Relaxed structures: Li2SrTa2Se7

In Li2SrTa2Se7, every Se atom was replaced by S or Te. Each began in the structure of Li2SrTa2Se7, and the atoms and the lattice relaxed within its symmetry.

Li2SrTa2Se7 (I4/mmm), unstable to distortion according to a learned potential, relaxed in PBEsol (GPAW):
{"group": "I4/mmm", "cell": {"a": 5.115, "c": 20.573}, "sites": [["Li", "4d", 0, 0.5, 0.25], ["Se", "2b", 0, 0, 0.5], ["Se", "4e", 0, 0, 0.2566], ["Se", "8g", 0, 0.5, 0.113], ["Sr", "2a", 0, 0, 0], ["Ta", "4e", 0, 0, 0.3749]]}

Li2SrTa2S7 (I4/mmm), unstable to distortion according to a learned potential, relaxed in PBEsol (GPAW):
{"group": "I4/mmm", "cell": {"a": 4.854, "c": 20.044}, "sites": [["Li", "4d", 0, 0.5, 0.25], ["S", "2b", 0, 0, 0.5], ["S", "4e", 0, 0, 0.262], ["S", "8g", 0, 0.5, 0.1127], ["Sr", "2a", 0, 0, 0], ["Ta", "4e", 0, 0, 0.3772]]}

Li2SrTa2Te7 (I4/mmm), unstable to distortion according to a learned potential, relaxed in PBEsol (GPAW):
{"group": "I4/mmm", "cell": {"a": 5.593, "c": 20.846}, "sites": [["Li", "4d", 0, 0.5, 0.25], ["Sr", "2a", 0, 0, 0], ["Ta", "4e", 0, 0, 0.3696], ["Te", "2b", 0, 0, 0.5], ["Te", "4e", 0, 0, 0.2436], ["Te", "8g", 0, 0.5, 0.1082]]}

Li2SrTa2S7 (I4/mmm), held on the lattice of Li2SrTa2Se7, relaxed in PBEsol (GPAW):
{"group": "I4/mmm", "cell": {"a": 5.115, "c": 20.573}, "sites": [["Li", "4d", 0, 0.5, 0.25], ["S", "2b", 0, 0, 0.5], ["S", "4e", 0, 0, 0.2705], ["S", "8g", 0, 0.5, 0.1064], ["Sr", "2a", 0, 0, 0], ["Ta", "4e", 0, 0, 0.3829]]}
